Orthorhombic CaSn2O3 from first principles

The starting structure is a calculated one from the Open Quantum Materials Database.

VASP relaxed the cell in HSE06+D3, with PBE PAW potentials (O, Ca_sv, Sn_d), a 520 eV cutoff, Gaussian smearing of 0.02 eV, 25% exact exchange screened at 0.2 1/Å, Pulay mixing, and energies, forces and stresses corrected to twice the k-points along each axis by r2SCAN's change. A copy was also relaxed with r2SCAN+D3(BJ) (our DFT code) and the machine-learned potential SevenNet-0+D3(BJ).

Computing times, on virtual CPUs of a shared AMD EPYC server
Method | k-points | One run
HSE06+D3 (VASP) | 3×1×3 | not given
r2SCAN+D3(BJ) (our DFT code) | 4×2×4 | 94 s on 1 CPU
TPSS (VASP) | 4×2×4 | not given
MS0 (VASP) | 4×2×4 | not given
HISS (our DFT code) | 2×1×2 | 68 s on 1 CPU
SevenNet-0+D3(BJ) | n/a | under 1 s on 1 CPU
One run is the wall time to compute the 24-atom cell from scratch, at fixed geometry with those k-points, plus any analysis of its bands, orbitals and charges, which differs between methods. Semilocal runs correct the energies, forces and stresses of HSE06+D3 (VASP) for a coarse k-mesh, and a single run's time leaves them out.

HSE06+D3 (VASP): In tests on layered crystals, this functional mostly had a layer's own lattice within 1%, but put the layers 2 to 3% too far apart. The HSE06+D3 k-mesh is coarse, which can put its gap about 0.1 eV off.

data_CaSn2O3
_symmetry_space_group_name_H-M 'Pnma'
_symmetry_Int_Tables_number 62
_cell_length_a 5.735
_cell_length_b 14.051
_cell_length_c 5.426
_cell_angle_alpha 90
_cell_angle_beta 90
_cell_angle_gamma 90
loop_
_atom_site_label
_atom_site_fract_x
_atom_site_fract_y
_atom_site_fract_z
O1 0.1798 0.75 0.1199
O2 0.4959 0.1435 0.2202
Ca1 0.2301 0.25 0.0358
Sn1 0.231 0.6043 0.0007

Band gap (eV): HSE06+D3 gives 2.24, r2SCAN+D3(BJ) gives 1.73
Formation energy (eV/atom): r2SCAN+D3(BJ) gives −2.024, SevenNet-0+D3(BJ) gives −1.950
Volume per atom (Å³): HSE06+D3 gives 18.22, r2SCAN+D3(BJ) gives 17.94, SevenNet-0+D3(BJ) gives 18.43
Bulk modulus (GPa): SevenNet-0+D3(BJ) gives 22
Harmonic-mean electron mass (m_e): r2SCAN+D3(BJ) gives 0.519

In HSE06+D3 the gap is indirect.

At 0 K, rVV10 in our DFT code finds no imaginary vibration at the zone centre.